Relaxed structures: GeBi3SbTe7

One point defect at a time was put into GeBi3SbTe7: Bi-on-Te antisite (site 2 of 7); Te vacancy (site 3 of 7); Te interstitial. The perfect cell has 36 atoms. Its lattice was held, and the atoms relaxed.

GeBi3SbTe7 (P3m1), relaxed in r2SCAN+rVV10 (VASP):
{"group": "P3m1", "cell": {"a": 4.339, "c": 24.394}, "sites": [["Bi", "1b", "1/3", "2/3", 0.1511], ["Bi", "1b", "1/3", "2/3", 0.4165], ["Bi", "1c", "2/3", "1/3", 0.5865], ["Ge", "1a", 0, 0, 0.9968], ["Sb", "1c", "2/3", "1/3", 0.8478], ["Te", "1a", 0, 0, 0.223], ["Te", "1a", 0, 0, 0.5017], ["Te", "1a", 0, 0, 0.7791], ["Te", "1b", "1/3", "2/3", 0.6585], ["Te", "1b", "1/3", "2/3", 0.9292], ["Te", "1c", "2/3", "1/3", 0.065], ["Te", "1c", "2/3", "1/3", 0.3448]]}

GeBi3SbTe7 (P3m1), relaxed in LDA (CP2K):
{"group": "P3m1", "cell": {"a": 4.315, "c": 23.378}, "sites": [["Bi", "1b", "1/3", "2/3", 0.155], ["Bi", "1b", "1/3", "2/3", 0.4145], ["Bi", "1c", "2/3", "1/3", 0.5884], ["Ge", "1a", 0, 0, 0.9972], ["Sb", "1c", "2/3", "1/3", 0.844], ["Te", "1a", 0, 0, 0.2301], ["Te", "1a", 0, 0, 0.5015], ["Te", "1a", 0, 0, 0.772], ["Te", "1b", "1/3", "2/3", 0.6637], ["Te", "1b", "1/3", "2/3", 0.9278], ["Te", "1c", "2/3", "1/3", 0.0667], ["Te", "1c", "2/3", "1/3", 0.3393]]}

A neutral Bi-on-Te antisite (site 2 of 7) in GeBi3SbTe7 (P3m1), 36-atom cell, spin-polarized, relaxed in r2SCAN+rVV10 (VASP):
{"group": "P31m", "cell": {"a": 7.515, "c": 24.394}, "sites": [["Bi", "1a", 0, 0, 0.4978], ["Bi", "3c", 0, 0.3285, 0.583], ["Bi", "3c", 0, 0.3328, 0.8479], ["Bi", "3c", 0, 0.6717, 0.4131], ["Ge", "1a", 0, 0, 0.0033], ["Ge", "2b", "1/3", "2/3", 0.0036], ["Sb", "3c", 0, 0.6674, 0.1538], ["Te", "1a", 0, 0, 0.2234], ["Te", "1a", 0, 0, 0.7752], ["Te", "2b", "1/3", "2/3", 0.2226], ["Te", "2b", "1/3", "2/3", 0.4982], ["Te", "2b", "1/3", "2/3", 0.7759], ["Te", "3c", 0, 0.3298, 0.3399], ["Te", "3c", 0, 0.3334, 0.0713], ["Te", "3c", 0, 0.6664, 0.9349], ["Te", "3c", 0, 0.6693, 0.656]]}

A neutral Bi-on-Te antisite (site 2 of 7) in GeBi3SbTe7 (P3m1), 36-atom cell, spin-polarized, relaxed in rev-vdW-DF2 (VASP):
{"group": "P31m", "cell": {"a": 7.564, "c": 23.91}, "sites": [["Bi", "1a", 0, 0, 0.4979], ["Bi", "3c", 0, 0.329, 0.5848], ["Bi", "3c", 0, 0.3326, 0.8447], ["Bi", "3c", 0, 0.6711, 0.4118], ["Ge", "1a", 0, 0, 0.0032], ["Ge", "2b", "1/3", "2/3", 0.0033], ["Sb", "3c", 0, 0.6676, 0.157], ["Te", "1a", 0, 0, 0.2288], ["Te", "1a", 0, 0, 0.7696], ["Te", "2b", "1/3", "2/3", 0.2277], ["Te", "2b", "1/3", "2/3", 0.4982], ["Te", "2b", "1/3", "2/3", 0.7705], ["Te", "3c", 0, 0.3299, 0.3362], ["Te", "3c", 0, 0.3334, 0.0726], ["Te", "3c", 0, 0.6663, 0.9332], ["Te", "3c", 0, 0.6695, 0.66]]}

A neutral Bi-on-Te antisite (site 2 of 7) in GeBi3SbTe7 (P3m1), 36-atom cell, spin-polarized, relaxed in LDA (CP2K):
{"group": "P31m", "cell": {"a": 7.474, "c": 23.378}, "sites": [["Bi", "1a", 0, 0, 0.4983], ["Bi", "3c", 0, 0.3288, 0.5852], ["Bi", "3c", 0, 0.3323, 0.8439], ["Bi", "3c", 0, 0.6712, 0.412], ["Ge", "1a", 0, 0, 0.0024], ["Ge", "2b", "1/3", "2/3", 0.003], ["Sb", "3c", 0, 0.6676, 0.1573], ["Te", "1a", 0, 0, 0.2302], ["Te", "1a", 0, 0, 0.7679], ["Te", "2b", "1/3", "2/3", 0.229], ["Te", "2b", "1/3", "2/3", 0.4985], ["Te", "2b", "1/3", "2/3", 0.769], ["Te", "3c", 0, 0.3306, 0.3355], ["Te", "3c", 0, 0.3335, 0.0722], ["Te", "3c", 0, 0.6663, 0.9333], ["Te", "3c", 0, 0.6691, 0.6614]]}

A neutral Te vacancy (site 3 of 7) in GeBi3SbTe7 (P3m1), 36-atom cell, relaxed in r2SCAN+rVV10 (VASP):
35
Lattice="6.5085 3.7577 0 6.5085 -3.7577 0 0 0 -24.3937" pbc="T T T"
Te 2.237 -1.241 -22.856
Te 6.543 -1.184 -22.856
Te 10.829 -1.252 -22.826
Bi 10.823 1.244 -20.768
Bi 6.479 1.252 -20.768
Bi 8.665 -2.502 -20.647
Te 6.511 -3.746 -18.973
Te 4.37 0.012 -18.978
Te 8.694 0.037 -18.978
Te 2.199 -1.228 -15.913
Te 6.536 -1.224 -15.913
Te 10.87 -1.229 -15.916
Bi 4.355 -2.479 -14.161
Bi 8.707 -2.478 -14.156
Bi 6.53 1.269 -14.161
Te 6.537 -3.731 -12.066
Te 4.363 0.022 -12.094
Te 8.7 0.026 -12.094
Bi 2.188 -1.228 -9.996
Bi 6.529 -1.233 -9.996
Bi 10.866 -1.231 -10.007
Te 8.683 -2.491 -8.251
Te 4.38 -2.502 -8.247
Te 6.522 1.303 -8.247
Te 4.283 -0.075 -5.337
Te 8.576 0.005 -5.337
Sb 6.515 -1.551 -3.835
Sb 1.905 -1.082 -3.835
Sb 10.627 -1.369 -3.73
Te 4.363 -2.511 -1.765
Te 8.699 -2.482 -1.819
Te 6.506 1.292 -1.765
Ge 12.778 -0.127 -0.191
Ge 4.392 -0.129 -0.085
Ge 8.584 0.127 -0.085

A neutral Te vacancy (site 3 of 7) in GeBi3SbTe7 (P3m1), 36-atom cell, relaxed in rev-vdW-DF2 (VASP):
35
Lattice="6.5507 3.782 0 6.5507 -3.782 0 0 0 -23.9098" pbc="T T T"
Te 2.234 -1.246 -22.361
Te 6.58 -1.208 -22.361
Te 10.889 -1.266 -22.341
Bi 6.524 1.248 -20.264
Bi 10.885 1.26 -20.264
Bi 8.709 -2.525 -20.178
Te 6.542 -3.777 -18.471
Te 4.383 0.005 -18.463
Te 8.738 0.027 -18.463
Te 2.21 -1.237 -15.711
Te 6.575 -1.233 -15.711
Te 10.938 -1.238 -15.716
Bi 4.381 -2.496 -13.936
Bi 8.76 -2.496 -13.931
Bi 6.571 1.276 -13.936
Te 4.389 0.019 -11.875
Te 8.753 0.025 -11.875
Te 6.578 -3.755 -11.848
Bi 2.202 -1.241 -9.772
Bi 6.567 -1.238 -9.772
Bi 10.93 -1.243 -9.786
Te 4.409 -2.527 -8.007
Te 8.734 -2.511 -8.011
Te 6.557 1.316 -8.007
Te 4.329 -0.067 -5.345
Te 8.648 0.017 -5.345
Sb 6.554 -1.552 -3.833
Sb 1.924 -1.096 -3.833
Sb 10.758 -1.342 -3.693
Te 4.376 -2.519 -1.776
Te 8.768 -2.491 -1.796
Te 6.548 1.283 -1.776
Ge 12.89 -0.111 -0.173
Ge 4.399 -0.082 -0.076
Ge 8.67 0.085 -0.076

A neutral Te vacancy (site 3 of 7) in GeBi3SbTe7 (P3m1), 36-atom cell, relaxed in LDA (CP2K):
35
Lattice="6.4728 3.737 0 6.4728 -3.737 0 0 0 -23.378" pbc="T T T"
Te 2.202 -1.232 -21.862
Te 6.498 -1.199 -21.862
Te 10.764 -1.249 -21.848
Bi 6.45 1.23 -19.789
Bi 10.754 1.25 -19.789
Bi 8.606 -2.495 -19.718
Te 6.466 -3.73 -18.025
Te 4.328 0.006 -18.011
Te 8.633 0.024 -18.011
Te 2.179 -1.225 -15.405
Te 6.493 -1.222 -15.405
Te 10.805 -1.226 -15.412
Bi 4.322 -2.471 -13.645
Bi 8.649 -2.47 -13.639
Bi 6.485 1.257 -13.645
Te 6.498 -3.712 -11.607
Te 4.333 0.016 -11.624
Te 8.644 0.024 -11.624
Bi 2.17 -1.231 -9.557
Bi 6.482 -1.227 -9.557
Bi 10.794 -1.232 -9.579
Te 4.345 -2.497 -7.816
Te 8.635 -2.478 -7.82
Te 6.473 1.29 -7.816
Te 4.286 -0.056 -5.259
Te 8.558 0.018 -5.259
Sb 6.466 -1.485 -3.734
Sb 1.937 -1.116 -3.734
Sb 10.652 -1.314 -3.601
Te 4.318 -2.485 -1.727
Te 8.67 -2.458 -1.735
Te 6.471 1.261 -1.727
Ge 12.757 -0.099 -0.156
Ge 4.331 -0.062 -0.067
Ge 8.576 0.06 -0.067

A neutral Te interstitial in GeBi3SbTe7 (P3m1), 36-atom cell, relaxed in r2SCAN+rVV10 (VASP):
37
Lattice="6.5085 3.7577 0 6.5085 -3.7577 0 0 0 -24.3937" pbc="T T T"
Te 6.406 -1.343 -23.131
Te 8.513 2.404 -23.068
Te 4.264 2.379 -22.998
Bi 8.448 -2.574 -21.054
Bi 10.623 1.238 -21.057
Bi 6.331 1.031 -20.922
Te 8.79 -0.219 -19.274
Te 4.036 -0.076 -19.288
Te 6.242 -2.667 -18.881
Te 7.052 2.278 -18.372
Te 6.689 -1.067 -15.68
Te 10.992 -1.099 -15.723
Te 2.426 -1.093 -15.624
Bi 6.682 1.425 -13.97
Bi 4.548 -2.369 -13.93
Bi 8.867 -2.311 -13.943
Te 6.685 -3.637 -11.887
Te 4.501 0.134 -11.918
Te 8.835 0.148 -11.919
Bi 2.317 -1.128 -9.886
Bi 6.652 -1.132 -9.892
Bi 10.998 -1.132 -9.892
Te 4.482 -2.395 -8.151
Te 8.814 -2.395 -8.151
Te 6.648 1.355 -8.148
Te 4.253 -0.043 -5.495
Te 8.604 -0.041 -5.491
Te 6.428 3.707 -5.486
Sb 6.347 -1.32 -3.838
Sb 10.688 -1.315 -3.825
Sb 8.525 2.441 -3.845
Te 2.077 1.193 -1.898
Te 6.406 1.17 -1.897
Te 10.764 1.189 -1.905
Ge 4.134 -0.08 -0.284
Ge 8.462 -0.083 -0.301
Ge 12.812 -0.088 -0.313

A neutral Te interstitial in GeBi3SbTe7 (P3m1), 36-atom cell, relaxed in rev-vdW-DF2 (VASP):
37
Lattice="6.5507 3.782 0 6.5507 -3.782 0 0 0 -23.9098" pbc="T T T"
Te 6.446 -1.382 -22.658
Te 8.54 2.441 -22.574
Te 4.289 2.411 -22.505
Bi 8.504 -2.599 -20.573
Bi 10.673 1.249 -20.581
Bi 6.36 1.004 -20.515
Te 8.855 -0.226 -18.756
Te 4.068 -0.066 -18.792
Te 6.256 -2.662 -18.437
Te 7.119 2.291 -17.997
Te 11.055 -1.121 -15.514
Te 2.448 -1.108 -15.364
Te 6.714 -1.056 -15.428
Bi 4.577 -2.41 -13.683
Bi 8.915 -2.319 -13.704
Bi 6.708 1.442 -13.71
Te 4.503 0.119 -11.689
Te 8.869 0.144 -11.684
Te 6.716 -3.667 -11.646
Bi 2.307 -1.151 -9.666
Bi 6.665 -1.15 -9.677
Bi 11.041 -1.158 -9.679
Te 4.479 -2.43 -7.923
Te 8.837 -2.425 -7.923
Te 6.657 1.343 -7.917
Te 4.302 -0.025 -5.478
Te 8.68 -0.022 -5.473
Te 6.494 3.747 -5.468
Sb 6.436 -1.312 -3.815
Sb 10.806 -1.304 -3.802
Sb 8.63 2.477 -3.821
Te 8.657 -2.563 -1.881
Te 6.454 1.172 -1.879
Te 10.834 1.212 -1.888
Ge 4.201 -0.071 -0.282
Ge 8.556 -0.08 -0.292
Ge 12.928 -0.093 -0.306

A neutral Te interstitial in GeBi3SbTe7 (P3m1), 36-atom cell, relaxed in LDA (CP2K):
37
Lattice="6.4728 3.737 0 6.4728 -3.737 0 0 0 -23.378" pbc="T T T"
Te 6.366 -1.369 -22.163
Te 8.438 2.416 -22.075
Te 4.235 2.387 -22.02
Bi 8.41 -2.561 -20.119
Bi 6.27 0.99 -20.074
Bi 10.545 1.228 -20.117
Te 4.017 -0.068 -18.353
Te 8.76 -0.224 -18.302
Te 6.186 -2.626 -18.013
Te 7.023 2.249 -17.583
Te 10.926 -1.116 -15.195
Te 6.629 -1.033 -15.097
Te 2.421 -1.094 -15.036
Bi 4.519 -2.387 -13.382
Bi 8.804 -2.289 -13.405
Bi 6.626 1.428 -13.394
Te 6.631 -3.62 -11.385
Te 4.443 0.113 -11.429
Te 8.761 0.142 -11.421
Bi 6.578 -1.137 -9.458
Bi 10.903 -1.149 -9.462
Bi 2.271 -1.14 -9.449
Te 4.415 -2.403 -7.728
Te 8.725 -2.399 -7.725
Te 6.57 1.321 -7.72
Te 4.259 -0.019 -5.381
Te 8.582 -0.016 -5.374
Te 6.422 3.707 -5.369
Sb 6.37 -1.292 -3.736
Sb 10.69 -1.286 -3.722
Sb 8.537 2.453 -3.742
Te 8.56 -2.528 -1.833
Te 6.378 1.158 -1.834
Te 10.702 1.197 -1.839
Ge 4.162 -0.071 -0.276
Ge 8.462 -0.079 -0.284
Ge 6.314 3.645 -0.297
